Relaxed structures: Cd2HgS3

In Cd2HgS3, a fraction x of the Hg atoms was replaced by Zn. Every composition used one cell of 12 atoms with 2 of these sites, and the atoms and the lattice relaxed.

Cd2HgS3 (Imm2), relaxed in vdW-DF3-opt2 (Quantum ESPRESSO):
{"group": "Imm2", "cell": {"a": 4.179, "b": 12.523, "c": 5.9}, "sites": [["Cd", "4d", 0, 0.3331, 0.9949], ["Hg", "2a", 0, 0, 0.9967], ["S", "2b", 0, 0.5, 0.2412], ["S", "4d", 0, 0.1682, 0.2481]]}

Cd2HgS3 (Imm2), relaxed in LDA (GPAW):
{"group": "Imm2", "cell": {"a": 4.085, "b": 12.244, "c": 5.77}, "sites": [["Cd", "4d", 0, 0.1671, 0.005], ["Hg", "2b", 0, 0.5, 0.0035], ["S", "2a", 0, 0, 0.7596], ["S", "4d", 0, 0.3317, 0.7515]]}

Cd4ZnHgS6 (Cm), relaxed in r2SCAN (VASP):
{"group": "Cm", "cell": {"a": 7.101, "b": 12.329, "c": 7.106, "beta": 109.31}, "sites": [["Cd", "4b", 0.498, 0.3382, 0.504], ["Cd", "4b", 0.4983, 0.1679, 0.0004], ["Hg", "2a", 0.4952, 0, 0.5058], ["S", "2a", 0.1137, 0, 0.3507], ["S", "2a", 0.1462, 0.5, 0.8884], ["S", "4b", 0.1168, 0.1559, 0.883], ["S", "4b", 0.1216, 0.3304, 0.3785], ["Zn", "2a", 0.499, 0.5, 0.9997]]}

Cd4ZnHgS6 (Cm), relaxed in PBEsol (VASP):
{"group": "Cm", "cell": {"a": 7.047, "b": 12.228, "c": 7.051, "beta": 109.37}, "sites": [["Cd", "4b", 0.0018, 0.162, 0.4959], ["Cd", "4b", 0.002, 0.3321, 0.9998], ["Hg", "2a", 0.0041, 0.5, 0.4946], ["S", "2a", 0.355, 0, 0.1121], ["S", "2a", 0.3856, 0.5, 0.6482], ["S", "4b", 0.3782, 0.1696, 0.6216], ["S", "4b", 0.3832, 0.3438, 0.117], ["Zn", "2a", 0.0015, 0, 0.0001]]}

Cd4ZnHgS6 (Cm), relaxed in vdW-DF3-opt2 (Quantum ESPRESSO):
{"group": "Cm", "cell": {"a": 7.103, "b": 12.332, "c": 7.108, "beta": 109.3}, "sites": [["Cd", "4b", 0.0019, 0.332, 0.9997], ["Cd", "4b", 0.0019, 0.1619, 0.4959], ["Hg", "2a", 0.0048, 0.5, 0.494], ["S", "2a", 0.3539, 0, 0.1109], ["S", "2a", 0.3867, 0.5, 0.6492], ["S", "4b", 0.3782, 0.1699, 0.6218], ["S", "4b", 0.3831, 0.344, 0.1171], ["Zn", "2a", 0.001, 0, 0.0004]]}

Cd4ZnHgS6 (Cm), relaxed in LDA (GPAW):
{"group": "Cm", "cell": {"a": 6.948, "b": 12.059, "c": 6.954, "beta": 109.34}, "sites": [["Cd", "4b", 0.498, 0.1681, 0], ["Cd", "4b", 0.4983, 0.338, 0.5043], ["Hg", "2a", 0.4957, 0, 0.5058], ["S", "2a", 0.1132, 0, 0.3514], ["S", "2a", 0.1453, 0.5, 0.8892], ["S", "4b", 0.1169, 0.1561, 0.8829], ["S", "4b", 0.1222, 0.3299, 0.378], ["Zn", "2a", 0.4985, 0.5, 0]]}

Cd4ZnHgS6 (Cm), relaxed in optB88-vdW (SIESTA):
{"group": "Cm", "cell": {"a": 7.159, "b": 12.436, "c": 7.167, "beta": 109.17}, "sites": [["Cd", "4b", 0.0017, 0.1622, 0.4965], ["Cd", "4b", 0.0023, 0.332, 0.999], ["Hg", "2a", 0.0041, 0.5, 0.4937], ["S", "2a", 0.3561, 0, 0.1111], ["S", "2a", 0.3861, 0.5, 0.6477], ["S", "4b", 0.3774, 0.1699, 0.6217], ["S", "4b", 0.3829, 0.3431, 0.118], ["Zn", "2a", 0.0016, 0, 0.0005]]}

Cd2ZnS3 (Cm), relaxed in r2SCAN (VASP):
{"group": "Cm", "cell": {"a": 7.011, "b": 12.122, "c": 4.014, "beta": 124.92}, "sites": [["Cd", "4b", 0.4975, 0.1632, 0.998], ["S", "2a", 0.276, 0.5, 0.2755], ["S", "4b", 0.2282, 0.1577, 0.2285], ["Zn", "2a", 0.4961, 0.5, 0.995]]}

Cd2ZnS3 (Cm), relaxed in PBEsol (VASP):
{"group": "Cm", "cell": {"a": 6.957, "b": 12.032, "c": 3.987, "beta": 124.96}, "sites": [["Cd", "4b", 0.4974, 0.1633, 0.9972], ["S", "2a", 0.2754, 0.5, 0.2757], ["S", "4b", 0.2287, 0.158, 0.2286], ["Zn", "2a", 0.4958, 0.5, 0.9962]]}

Cd2ZnS3 (started in Cm), relaxed in vdW-DF3-opt2 (Quantum ESPRESSO):
{"group": "Imm2", "cell": {"a": 4.015, "b": 12.123, "c": 5.748}, "sites": [["Cd", "4d", 0, 0.1632, 0.9975], ["S", "2a", 0, 0, 0.2757], ["S", "4d", 0, 0.3422, 0.2284], ["Zn", "2b", 0, 0.5, 0.9958]]}

Cd2ZnS3 (started in Cm), relaxed in LDA (GPAW):
{"group": "Imm2", "cell": {"a": 3.929, "b": 11.859, "c": 5.623}, "sites": [["Cd", "4d", 0, 0.1634, 0.0023], ["S", "2a", 0, 0, 0.7248], ["S", "4d", 0, 0.342, 0.7712], ["Zn", "2b", 0, 0.5, 0.0046]]}
